Relaxed structures: CaLa2RuO6

One point defect at a time was put into CaLa2RuO6: Ca-on-Ru antisite; La interstitial. The perfect cell has 40 atoms. Its lattice was held, and the atoms relaxed.

A neutral Ca-on-Ru antisite in CaLa2RuO6 (P21/c), 40-atom cell, spin-polarized, relaxed in r2SCAN:
{"group": "P-1", "cell": {"a": 8.201, "b": 8.201, "c": 9.856, "alpha": 113.0, "beta": 113.0, "gamma": 92.09}, "sites": [["Ca", "1a", 0, 0, 0], ["Ca", "1d", 0.5, 0, 0], ["Ca", "1e", 0.5, 0.5, 0], ["Ca", "2i", 0.2481, 0.7462, 0.4974], ["La", "2i", 0.09, 0.6435, 0.748], ["La", "2i", 0.1073, 0.1603, 0.7476], ["La", "2i", 0.3963, 0.332, 0.2487], ["La", "2i", 0.4094, 0.8551, 0.2497], ["O", "2i", 0.0517, 0.3299, 0.5604], ["O", "2i", 0.0604, 0.1033, 0.2725], ["O", "2i", 0.0818, 0.2998, 0.0519], ["O", "2i", 0.1444, 0.6775, 0.2286], ["O", "2i", 0.208, 0.5317, 0.9534], ["O", "2i", 0.2283, 0.0384, 0.5458], ["O", "2i", 0.269, 0.4515, 0.4399], ["O", "2i", 0.2852, 0.9858, 0.0795], ["O", "2i", 0.3344, 0.7717, 0.7468], ["O", "2i", 0.4012, 0.2095, 0.9152], ["O", "2i", 0.4337, 0.4003, 0.725], ["O", "2i", 0.4535, 0.1733, 0.4439], ["Ru", "1c", 0, 0.5, 0], ["Ru", "2i", 0.2511, 0.2501, 0.4993]]}

A neutral Ca-on-Ru antisite in CaLa2RuO6 (P21/c), 40-atom cell, spin-polarized, relaxed in PBEsol:
{"group": "P-1", "cell": {"a": 8.138, "b": 8.138, "c": 9.778, "alpha": 112.93, "beta": 112.93, "gamma": 92.4}, "sites": [["Ca", "1a", 0, 0, 0], ["Ca", "1d", 0.5, 0, 0], ["Ca", "1e", 0.5, 0.5, 0], ["Ca", "2i", 0.2487, 0.7476, 0.4998], ["La", "2i", 0.0871, 0.6425, 0.7487], ["La", "2i", 0.1056, 0.162, 0.7476], ["La", "2i", 0.3961, 0.3312, 0.2492], ["La", "2i", 0.4102, 0.8533, 0.2498], ["O", "2i", 0.0521, 0.3302, 0.5606], ["O", "2i", 0.0587, 0.1032, 0.2718], ["O", "2i", 0.0823, 0.2988, 0.0517], ["O", "2i", 0.1452, 0.678, 0.2307], ["O", "2i", 0.21, 0.5328, 0.9539], ["O", "2i", 0.2269, 0.0382, 0.5459], ["O", "2i", 0.2696, 0.4522, 0.4401], ["O", "2i", 0.2867, 0.9888, 0.0824], ["O", "2i", 0.3341, 0.7682, 0.7478], ["O", "2i", 0.4015, 0.2072, 0.9113], ["O", "2i", 0.4352, 0.4007, 0.7256], ["O", "2i", 0.4532, 0.1727, 0.4436], ["Ru", "1c", 0, 0.5, 0], ["Ru", "2i", 0.2509, 0.2501, 0.4994]]}

A neutral La interstitial in CaLa2RuO6 (P21/c), 40-atom cell, spin-polarized, relaxed in r2SCAN:
41
Lattice="5.6922 5.9038 0.0139 -5.6922 5.9038 -0.0139 -5.5686 0 8.1315" pbc="T T T"
Ca -0.005 5.821 0.009
Ru -2.816 8.754 0.079
O 1.084 1.982 0.286
O 1.032 7.844 0.261
O -3.876 4.817 0.429
O 1.967 4.727 0.565
La 2.624 6.927 1.645
O -2.262 3.167 1.933
O -6.373 6.089 2.037
O -1.931 8.21 1.976
La 0.499 9.325 1.987
La 0.124 3.105 2.07
La -2.713 6.04 2.103
O -0.405 5.539 2.237
La -2.216 10.309 2.447
O -4.558 7.463 3.506
O 1.119 7.595 3.476
O 1.694 4.613 3.731
O -4.021 4.723 3.655
Ru -5.658 5.882 4.018
Ru 0.105 5.82 4.095
Ca -2.741 2.929 4.172
O -7.249 7.006 4.507
Ca -2.899 8.443 4.467
O -6.803 4.132 4.551
O -1.533 6.84 4.56
O -0.929 4.197 4.663
O 0.714 6.194 5.91
O -4.92 6.072 5.975
La -5.632 2.682 6.101
La -8.368 5.56 6.075
La -2.674 5.459 6.201
La -5.851 8.42 6.229
O -3.314 3.17 6.288
O -3.606 9.21 6.299
O -6.814 4.114 7.599
O -1.763 7.3 7.601
O -7.432 7.07 7.672
O -6.714 9.921 7.949
Ca -5.586 0.077 8.06
Ru -8.495 3.118 8.058

A neutral La interstitial in CaLa2RuO6 (P21/c), 40-atom cell, spin-polarized, relaxed in PBEsol:
41
Lattice="5.6325 5.8738 0.0087 -5.6325 5.8738 -0.0087 -5.5175 0 8.0729" pbc="T T T"
Ru -2.783 8.717 0.095
O 1.012 7.781 0.216
O 1.072 1.986 0.282
O -3.842 4.79 0.431
O 1.964 4.711 0.542
La 2.618 6.901 1.61
O -2.238 3.174 1.938
O -1.9 8.165 1.947
La 0.495 9.249 1.94
O -6.288 6.093 2.047
La 0.126 3.118 2.063
La -2.683 6.004 2.086
O -0.406 5.51 2.194
La -2.183 10.268 2.42
O 1.102 7.532 3.448
O -4.511 7.414 3.487
O -4.008 4.701 3.633
O 1.666 4.588 3.702
Ru -5.611 5.849 3.988
Ca -2.727 2.913 4.146
Ru 0.107 5.797 4.061
Ca -2.87 8.41 4.422
O -6.733 4.117 4.528
O -1.509 6.816 4.522
O -7.162 6.979 4.49
O -0.936 4.195 4.639
O -4.903 6.021 5.906
O 0.711 6.165 5.888
La -8.287 5.509 6.039
La -5.586 2.644 6.065
La -2.651 5.44 6.155
La -5.813 8.382 6.201
O -3.587 9.154 6.243
O -3.273 3.163 6.257
O -1.745 7.253 7.526
O -6.753 4.081 7.552
O -7.379 7.023 7.628
O -6.637 9.871 7.932
Ca -5.53 0.084 8.015
Ru -8.422 3.097 8.011
Ca -5.525 5.781 8.072
